Relaxed structures: AlB4N5

In AlB4N5, every Al atom was replaced by Sc, In or Sb. Each began in the structure of AlB4N5, and the atoms and the lattice relaxed within its symmetry.

AlB4N5 (I-4), relaxed in PBEsol (VASP):
{"group": "I-4", "cell": {"a": 5.937, "c": 3.79}, "sites": [["Al", "2b", 0, 0, 0.5], ["B", "8g", 0.0984, 0.3052, 0.0054], ["N", "2d", 0, 0.5, 0.75], ["N", "8g", 0.1121, 0.7802, 0.2152]]}

AlB4N5 (I-4), relaxed in MS-PBEl (VASP):
{"group": "I-4", "cell": {"a": 5.965, "c": 3.806}, "sites": [["Al", "2b", 0, 0, 0.5], ["B", "8g", 0.0983, 0.3051, 0.0055], ["N", "2d", 0, 0.5, 0.75], ["N", "8g", 0.1116, 0.7808, 0.2163]]}

AlB4N5 (I-4), relaxed in PBE0 (VASP):
{"group": "I-4", "cell": {"a": 5.921, "c": 3.778}, "sites": [["Al", "2b", 0, 0, 0.5], ["B", "8g", 0.0982, 0.3051, 0.0055], ["N", "2d", 0, 0.5, 0.75], ["N", "8g", 0.1118, 0.7806, 0.2161]]}

ScB4N5 (I-4), relaxed in r2SCAN (VASP):
{"group": "I-4", "cell": {"a": 6.002, "c": 3.99}, "sites": [["B", "8g", 0.097, 0.3064, 0.0095], ["N", "2d", 0, 0.5, 0.75], ["N", "8g", 0.1217, 0.7668, 0.1873], ["Sc", "2b", 0, 0, 0.5]]}

ScB4N5 (I-4), relaxed in MS-PBEl (VASP):
{"group": "I-4", "cell": {"a": 6.024, "c": 4.006}, "sites": [["B", "8g", 0.0972, 0.3069, 0.0094], ["N", "2d", 0, 0.5, 0.75], ["N", "8g", 0.1219, 0.7661, 0.1865], ["Sc", "2b", 0, 0, 0.5]]}

InB4N5 (I-4), relaxed in r2SCAN (VASP):
{"group": "I-4", "cell": {"a": 6.099, "c": 3.959}, "sites": [["B", "8g", 0.0967, 0.3078, 0.0102], ["In", "2b", 0, 0, 0.5], ["N", "2d", 0, 0.5, 0.75], ["N", "8g", 0.1209, 0.7652, 0.1884]]}

InB4N5 (I-4), relaxed in MS-PBEl (VASP):
{"group": "I-4", "cell": {"a": 6.117, "c": 3.968}, "sites": [["B", "8g", 0.0971, 0.308, 0.0098], ["In", "2b", 0, 0, 0.5], ["N", "2d", 0, 0.5, 0.75], ["N", "8g", 0.1211, 0.7647, 0.1879]]}

InB4N5 (I-4), relaxed in HSE06 (VASP):
{"group": "I-4", "cell": {"a": 6.073, "c": 3.937}, "sites": [["B", "8g", 0.0969, 0.3081, 0.01], ["In", "2b", 0, 0, 0.5], ["N", "2d", 0, 0.5, 0.75], ["N", "8g", 0.121, 0.7652, 0.1888]]}

SbB4N5 (I-4), unstable to distortion according to a learned potential, relaxed in r2SCAN (VASP):
{"group": "I-4", "cell": {"a": 6.119, "c": 4.12}, "sites": [["B", "8g", 0.0952, 0.3084, 0.0101], ["N", "2d", 0, 0.5, 0.75], ["N", "8g", 0.1287, 0.7556, 0.168], ["Sb", "2b", 0, 0, 0.5]]}

SbB4N5 (I-4), unstable to distortion according to a learned potential, relaxed in MS-PBEl (VASP):
{"group": "I-4", "cell": {"a": 6.13, "c": 4.125}, "sites": [["B", "8g", 0.0962, 0.3089, 0.0099], ["N", "2d", 0, 0.5, 0.75], ["N", "8g", 0.129, 0.7547, 0.1677], ["Sb", "2b", 0, 0, 0.5]]}

SbB4N5 (I-4), unstable to distortion according to a learned potential, relaxed in PBE0 (VASP):
{"group": "I-4", "cell": {"a": 6.091, "c": 4.094}, "sites": [["B", "8g", 0.0956, 0.3092, 0.0105], ["N", "2d", 0, 0.5, 0.75], ["N", "8g", 0.1292, 0.7549, 0.1682], ["Sb", "2b", 0, 0, 0.5]]}

SbB4N5 (I-4), unstable to distortion according to a learned potential, relaxed in HSE06 (VASP):
{"group": "I-4", "cell": {"a": 6.089, "c": 4.094}, "sites": [["B", "8g", 0.0957, 0.3092, 0.0104], ["N", "2d", 0, 0.5, 0.75], ["N", "8g", 0.1292, 0.7549, 0.1681], ["Sb", "2b", 0, 0, 0.5]]}

SbB4N5 (I-4), held on the lattice of AlB4N5, relaxed in PBEsol (VASP):
{"group": "I-4", "cell": {"a": 5.937, "c": 3.79}, "sites": [["B", "8g", 0.0985, 0.3115, 0.0099], ["N", "2d", 0, 0.5, 0.75], ["N", "8g", 0.1309, 0.7517, 0.1655], ["Sb", "2b", 0, 0, 0.5]]}

SbB4N5 (I-4), held on the lattice of AlB4N5, relaxed in r2SCAN (VASP):
{"group": "I-4", "cell": {"a": 5.945, "c": 3.793}, "sites": [["B", "8g", 0.0978, 0.3111, 0.0103], ["N", "2d", 0, 0.5, 0.75], ["N", "8g", 0.1302, 0.7526, 0.1668], ["Sb", "2b", 0, 0, 0.5]]}

SbB4N5 (I-4), held on the lattice of AlB4N5, relaxed in MS-PBEl (VASP):
{"group": "I-4", "cell": {"a": 5.965, "c": 3.806}, "sites": [["B", "8g", 0.0984, 0.3113, 0.0097], ["N", "2d", 0, 0.5, 0.75], ["N", "8g", 0.1304, 0.7519, 0.1662], ["Sb", "2b", 0, 0, 0.5]]}

SbB4N5 (I-4), held on the lattice of AlB4N5, relaxed in HSE06 (VASP):
{"group": "I-4", "cell": {"a": 5.921, "c": 3.778}, "sites": [["B", "8g", 0.0978, 0.3116, 0.0101], ["N", "2d", 0, 0.5, 0.75], ["N", "8g", 0.1307, 0.752, 0.166], ["Sb", "2b", 0, 0, 0.5]]}
